Relaxed structures: GeSb2S2Te2

Sheets with different numbers of (0001) layers were taken from layered GeSb2S2Te2, stacked as in the bulk. Each sheet stands free in vacuum, and its atoms and in-plane lattice relaxed.

GeSb2S2Te2 (R3m), relaxed in rev-vdW-DF2 (Quantum ESPRESSO):
{"group": "R3m", "cell": {"a": 4.069, "c": 39.689}, "sites": [["Ge", "3a", 0, 0, 0.4396], ["S", "3a", 0, 0, 0.1326], ["S", "3a", 0, 0, 0.8628], ["Sb", "3a", 0, 0, 0.0026], ["Sb", "3a", 0, 0, 0.5631], ["Te", "3a", 0, 0, 0.2832], ["Te", "3a", 0, 0, 0.716]]}

A sheet of GeSb2S2Te2 (R3m), 1 layer, relaxed in rev-vdW-DF2 (Quantum ESPRESSO):
7
Lattice="4.0468 0 0 -2.0234 3.5046 0 0 0 23.7177" pbc="T T F"
S 0 0 6.488
Ge 0 2.336 7.524
Te 2.023 1.168 9.809
Sb 0 0 11.659
Te 0 2.336 13.789
Sb 2.023 1.168 15.895
S 0 0 17.242
